Relaxed structures: CrMnAlSb

Films of CrMnAlSb with (001) faces were cut to different thicknesses. Each has the bulk's composition, and bare surfaces. Indices refer to the conventional cell of the ordered crystal (P21). The in-plane lattice was held at the bulk's, and all atoms relaxed.

The (001) surface of CrMnAlSb (P21), 5.0 Å film, spin-polarized, relaxed in PBE:
8
Lattice="4.9579 0 0 0 4.9637 0 0 0 16.7071" pbc="T T F"
Sb 0.723 1.737 6.394
Cr 3.222 0.712 6.624
Al 2.998 3.287 7.684
Mn 0.5 4.191 7.651
Al 2.154 0.805 9.023
Mn 4.652 1.709 9.056
Cr 1.93 3.194 10.083
Sb 4.429 4.219 10.313

The (001) surface of CrMnAlSb (P21), 9.9 Å film, spin-polarized, relaxed in PBE:
16
Lattice="4.9579 0 0 0 4.9637 0 0 0 21.6809" pbc="T T F"
Sb 0.572 1.809 6.285
Cr 3.077 0.705 6.584
Mn 0.533 4.307 7.465
Al 2.875 3.252 7.709
Mn 4.533 1.731 8.937
Al 2.101 0.772 9.042
Sb 4.624 4.147 9.953
Cr 2.128 3.132 10.272
Cr 3.121 0.65 11.409
Sb 0.625 1.665 11.728
Al 3.149 3.254 12.639
Mn 0.716 4.213 12.744
Al 2.375 0.77 13.972
Mn 4.717 1.825 14.216
Cr 2.173 3.187 15.096
Sb 4.677 4.29 15.395
